Crystal record: Ca3BiPO7 (I4mm)

Ca3BiPO7 was modelled from Ca3SbVO7 (I4mm; itself made from Sr3Ru2O7 by substitution) by replacing Sb by Bi, then replacing V by P.

We optimised the atoms and lattice with plane-wave PBE in VASP, keeping the symmetry. For comparison we relaxed it with the machine-learned potential MACE-MPA-0.

Computing times, on virtual CPUs of a shared server
Method | k-points | One run
PBE (VASP) | 7×7×7 | 3.4 min on 2 CPUs
MACE-MPA-0 | n/a | under 1 s on 1 CPU
One run is the wall time to compute the 12-atom cell from scratch, at fixed geometry with those k-points, plus any analysis of its bands, orbitals and charges, which differs between methods.

An atom moved by 1.0 Å as the cell relaxed, so its bonds may not be those that it was built with. The cell's proportions changed by 48% as it relaxed. A machine-learned potential finds that this structure, once disturbed, distorts and gains at least 401 meV per atom. Spin-orbit coupling is left out of the properties listed below, though the crystal holds Bi. The formation energy's elemental references include orthorhombic P.

The crystal is tetragonal (I4mm). Its primitive cell in extended XYZ format, in Å:
12
Lattice="0 -3.6542 0 -3.6542 0 0 1.8271 -1.8271 -13.2235" pbc="T T T"
O -1.827 -3.654 -2.907
O 0 -1.827 -2.907
O 0 -1.827 -9.604
O -1.827 -3.654 -9.604
O 0 -3.654 -4.604
O 0 -3.654 -1.316
O -1.827 -1.827 -7.095
Ca -1.827 -1.827 -1.341
Ca 0 -3.654 -8.015
Ca -1.827 -1.827 -5.058
P 0 -3.654 -3.002
Bi -1.827 -1.827 -10.665

Bi has 4 O at 2.11 Å.

At 0 K, MACE-MPA-0 finds it unstable, with imaginary vibration at the zone centre (down to 327i cm⁻¹).

Band gap (eV): PBE gives 0.13
Formation energy (eV/atom): PBE gives −2.093
Volume per atom (Å³): PBE gives 14.71, MACE-MPA-0 gives 14.50